Relaxed structures: In3GaAl2N6

One point defect at a time was put into In3GaAl2N6: N vacancy (site 2 of 6); Al-on-In antisite (site 2 of 3); In vacancy (site 3 of 3). The perfect cell has 36 atoms. Its lattice was held, and the atoms relaxed.

In3GaAl2N6 (P3m1), relaxed in PBEsol (VASP):
{"group": "P3m1", "cell": {"a": 3.324, "c": 16.39}, "sites": [["Al", "1b", "1/3", "2/3", 0.0052], ["Al", "1b", "1/3", "2/3", 0.6736], ["Ga", "1a", 0, 0, 0.1572], ["In", "1a", 0, 0, 0.5078], ["In", "1a", 0, 0, 0.8393], ["In", "1b", "1/3", "2/3", 0.3254], ["N", "1a", 0, 0, 0.2745], ["N", "1a", 0, 0, 0.641], ["N", "1a", 0, 0, 0.9723], ["N", "1b", "1/3", "2/3", 0.1202], ["N", "1b", "1/3", "2/3", 0.4559], ["N", "1b", "1/3", "2/3", 0.7876]]}

A neutral N vacancy (site 2 of 6) in In3GaAl2N6 (P3m1), 36-atom cell, relaxed in PBEsol (VASP):
{"group": "P31m", "cell": {"a": 5.758, "c": 16.39}, "sites": [["Al", "1a", 0, 0, 0.0072], ["Al", "1a", 0, 0, 0.6734], ["Al", "2b", "1/3", "2/3", 0.0043], ["Al", "2b", "1/3", "2/3", 0.6739], ["Ga", "3c", 0, 0.3417, 0.1566], ["In", "1a", 0, 0, 0.3266], ["In", "2b", "1/3", "2/3", 0.3253], ["In", "3c", 0, 0.3322, 0.8391], ["In", "3c", 0, 0.334, 0.5081], ["N", "1a", 0, 0, 0.4561], ["N", "1a", 0, 0, 0.7878], ["N", "2b", "1/3", "2/3", 0.1191], ["N", "2b", "1/3", "2/3", 0.455], ["N", "2b", "1/3", "2/3", 0.7886], ["N", "3c", 0, 0.3313, 0.9741], ["N", "3c", 0, 0.3315, 0.2723], ["N", "3c", 0, 0.3337, 0.6418]]}

A neutral Al-on-In antisite (site 2 of 3) in In3GaAl2N6 (P3m1), 36-atom cell, relaxed in PBEsol (VASP):
{"group": "P31m", "cell": {"a": 5.758, "c": 16.39}, "sites": [["Al", "1a", 0, 0, 0.5064], ["Al", "3c", 0, 0.6652, 0.0052], ["Al", "3c", 0, 0.6699, 0.6692], ["Ga", "1a", 0, 0, 0.1578], ["Ga", "2b", "1/3", "2/3", 0.16], ["In", "1a", 0, 0, 0.8393], ["In", "2b", "1/3", "2/3", 0.507], ["In", "2b", "1/3", "2/3", 0.8358], ["In", "3c", 0, 0.6712, 0.3298], ["N", "1a", 0, 0, 0.2751], ["N", "1a", 0, 0, 0.6272], ["N", "1a", 0, 0, 0.9729], ["N", "2b", "1/3", "2/3", 0.2791], ["N", "2b", "1/3", "2/3", 0.6393], ["N", "2b", "1/3", "2/3", 0.9709], ["N", "3c", 0, 0.6651, 0.1214], ["N", "3c", 0, 0.6703, 0.7843], ["N", "3c", 0, 0.6969, 0.4625]]}

A neutral In vacancy (site 3 of 3) in In3GaAl2N6 (P3m1), 36-atom cell, spin-polarized, relaxed in PBEsol (VASP):
{"group": "P31m", "cell": {"a": 5.758, "c": 16.39}, "sites": [["Al", "3c", 0, 0.6674, 0.0047], ["Al", "3c", 0, 0.6704, 0.6732], ["Ga", "1a", 0, 0, 0.1547], ["Ga", "2b", "1/3", "2/3", 0.1564], ["In", "1a", 0, 0, 0.507], ["In", "2b", "1/3", "2/3", 0.5075], ["In", "2b", "1/3", "2/3", 0.8419], ["In", "3c", 0, 0.6674, 0.3247], ["N", "1a", 0, 0, 0.2733], ["N", "1a", 0, 0, 0.6395], ["N", "1a", 0, 0, 0.984], ["N", "2b", "1/3", "2/3", 0.2743], ["N", "2b", "1/3", "2/3", 0.64], ["N", "2b", "1/3", "2/3", 0.9736], ["N", "3c", 0, 0.6585, 0.7866], ["N", "3c", 0, 0.6645, 0.1209], ["N", "3c", 0, 0.6664, 0.455]]}
